In7P4As3 (Cm)

The starting structure is that of InP (F-43m), with 3/7 of the P replaced by As in one ordered arrangement.

PBEsol: plane-wave DFT (GPAW), gave the structure
PBE0@PBE: hybrid DFT (GPAW), at the PBEsol geometry
PET-MAD-S 1.6: machine-learned potential, relaxed for itself
r2SCAN: meta-GGA DFT (VASP), at the PBEsol geometry

Computing times, on virtual CPUs of a shared server
Method | k-points | One run
PBEsol (GPAW) | 6×6×3 | 4.5 min on 8 CPUs
r2SCAN (VASP) | 6×6×3 | not given
PBE0@PBE (GPAW) | 3×3×2 | 8.5 min on 4 CPUs
PBE0 (VASP) | 3×3×2 | not given
PET-MAD-S 1.6 | n/a | under 1 s on 1 CPU
One run is the wall time to compute the 14-atom cell from scratch, at fixed geometry with those k-points, plus any analysis of its bands, orbitals and charges, which differs between methods.

The formation energy's elemental references include orthorhombic P.

The crystal is monoclinic, Cm (No. 8), with a = 18.344 Å, b = 4.216 Å, c = 10.312 Å, β = 111.9°. Its sites are P 2a (0.1399, 0, 0.6810), 2a (0.5698, 0, 0.9638), 2a (0.0010, 0, 0.2513), 2a (0.4311, 0, 0.5335); As 2a (0.2860, 0, 0.1066), 2a (0.7139, 0, 0.3954), 2a (0.8583, 0, 0.8187); In 2a (0.0025, 0, 0.0050), 2a (0.4319, 0, 0.2869), 2a (0.8614, 0, 0.5670), 2a (0.2825, 0, 0.8505), 2a (0.7106, 0, 0.1394), 2a (0.1403, 0, 0.4343), 2a (0.5707, 0, 0.7166).

Property | Method and value
Band gap (eV) | PBEsol gives 0.14, PBE0@PBE gives 1.47, r2SCAN gives 0.68
Formation energy (eV/atom) | PBEsol gives −0.211, PET-MAD-S 1.6 gives −0.374
Volume per atom (Å³) | PBEsol gives 26.42, PET-MAD-S 1.6 gives 26.84
Bulk modulus (GPa) | PET-MAD-S 1.6 gives 61

The PBEsol gap is so narrow that the bands may be crossed or inverted.

At 0 K, PET-MAD-S 1.6 finds no imaginary vibration in a supercell of 56 atoms.